CaAg2PbSSe3 (P1)

CaAg2PbSSe3 was modelled from SrAg2GeSSe3 (P1) by replacing Sr by Ca, then replacing Ge by Pb.

VASP relaxed the cell in PBEsol, with PBE PAW potentials (S, Ca_sv, Se, Ag, Pb_d), a 500 eV cutoff, Gaussian smearing of 0.1 eV. That geometry also served for mTASK (VASP). A copy was also relaxed with the machine-learned potential MACE-MPA-0.

Computing times, on virtual CPUs of a shared AMD EPYC server
Method | k-points | One run
PBEsol (VASP) | 8×8×8 | 4.2 min on 12 CPUs
r2SCAN (VASP) | 8×8×8 | 6.8 min on 12 CPUs
mTASK (VASP) | 8×8×8 | 29 min on 12 CPUs
MS-PBEl (VASP) | 8×8×8 | 6.9 min on 12 CPUs
HSE06 (VASP) | 4×4×4 | 44 min on 16 CPUs
MACE-MPA-0 | n/a | under 1 s on 1 CPU
One run is the wall time to compute the 8-atom cell from scratch, at fixed geometry with those k-points, plus any analysis of its bands, orbitals and charges, which differs between methods.

The formation energy's elemental references include the S8 molecule. mTASK is a more strongly nonlocal form of the meta-GGA TASK, made for the gaps of low-dimensional materials. The density of states is a broadened average over interpolated bands, and can be 20% or more from the value at the Fermi level itself.

Property | Method and value
Formation energy (eV/atom) | PBEsol gives −0.545, MACE-MPA-0 gives −0.570
Volume per atom (Å³) | PBEsol gives 24.39, MACE-MPA-0 gives 26.53
Bulk modulus (GPa) | MACE-MPA-0 gives 35
Density of states at E_F (states/eV per atom) | PBEsol gives 0.48, mTASK gives 0.41

It has no band gap in PBEsol.

At 0 K, MACE-MPA-0 finds no imaginary vibration in a supercell of 64 atoms.

{"space_group": "P1 (No. 1)", "abc_angstrom": [5.918, 6.07, 6.421], "angles": [103.22, 108.94, 106.82], "sites": [["S", "1a", 0.9069, 0.6523, 0.1388], ["Pb", "1a", 0.4559, 0.6628, 0.1725], ["Se", "1a", 0.0796, 0.2444, 0.7283], ["Se", "1a", 0.5036, 0.1596, 0.2112], ["Se", "1a", 0.5069, 0.7263, 0.6506], ["Ca", "1a", 0.5731, 0.2508, 0.717], ["Ag", "1a", 0.0013, 0.9429, 0.9425], ["Ag", "1a", 0.0021, 0.4523, 0.4248]]}